Relaxed structures: NiGe

Films of NiGe with (100) faces were cut to different thicknesses. Each has the bulk's composition, and bare surfaces. The in-plane lattice was held at the bulk's, and all atoms relaxed.

NiGe (Pnma), relaxed in LDA (GPAW):
{"group": "Pnma", "cell": {"a": 5.236, "b": 3.428, "c": 5.674}, "sites": [["Ge", "4c", 0.19, 0.25, 0.4102], ["Ni", "4c", 0.007, 0.25, 0.8098]]}

The (100) surface of NiGe (Pnma), 5.2 Å film, relaxed in LDA (GPAW):
8
Lattice="3.4286 0 0 0 5.6732 0 0 0 17.6098" pbc="T T F"
Ge 2.571 4.489 6.489
Ni 2.571 2.244 7.62
Ni 0.857 3.911 7.852
Ge 0.857 0.702 7.996
Ge 2.571 3.539 9.613
Ni 2.571 1.075 9.758
Ni 0.857 5.08 9.99
Ge 0.857 1.653 11.121

The (100) surface of NiGe (Pnma), 7.9 Å film, relaxed in LDA (GPAW):
12
Lattice="3.4286 0 0 0 5.6732 0 0 0 20.2314" pbc="T T F"
Ge 2.571 5.088 6.581
Ni 2.571 1.731 7.484
Ni 0.857 3.809 7.574
Ge 0.857 0.52 8.394
Ge 2.571 3.334 9.137
Ni 2.571 1.028 10.088
Ni 0.857 4.646 10.143
Ge 0.857 2.339 11.094
Ge 2.571 5.153 11.838
Ni 2.571 1.864 12.657
Ni 0.857 3.942 12.748
Ge 0.857 0.585 13.651

The (100) surface of NiGe (Pnma), 10.5 Å film, relaxed in LDA (GPAW):
16
Lattice="3.4286 0 0 0 5.6732 0 0 0 22.8529" pbc="T T F"
Ge 2.571 5.105 6.574
Ni 2.571 1.742 7.515
Ni 0.857 3.821 7.561
Ge 0.857 0.529 8.4
Ge 2.571 3.373 9.129
Ni 2.571 1.087 10.071
Ni 0.857 4.666 10.168
Ge 0.857 2.369 11.082
Ge 2.571 5.206 11.771
Ni 2.571 1.83 12.685
Ni 0.857 3.923 12.782
Ge 0.857 0.536 13.724
Ge 2.571 3.366 14.453
Ni 2.571 0.985 15.292
Ni 0.857 4.579 15.338
Ge 0.857 2.268 16.279
